Relaxed structures: Mn6GaSn

In Mn6GaSn, every Mn atom was replaced by Ti, Fe or Ru. Each began in the structure of Mn6GaSn, and the atoms and the lattice relaxed within its symmetry.

Fe6GaSn (P-6m2), spin-polarized, relaxed in PBEsol:
{"group": "P-6m2", "cell": {"a": 5.225, "c": 4.185}, "sites": [["Fe", "3j", 0.3186, 0.1593, 0], ["Fe", "3k", 0.1532, 0.3064, 0.5], ["Ga", "1f", "2/3", "1/3", 0.5], ["Sn", "1c", "1/3", "2/3", 0]]}

Ru6GaSn (P-6m2), held on the lattice of Mn6GaSn, relaxed in PBEsol:
{"group": "P-6m2", "cell": {"a": 5.233, "c": 4.168}, "sites": [["Ga", "1f", "2/3", "1/3", 0.5], ["Ru", "3j", 0.3411, 0.1705, 0], ["Ru", "3k", 0.1644, 0.3287, 0.5], ["Sn", "1c", "1/3", "2/3", 0]]}
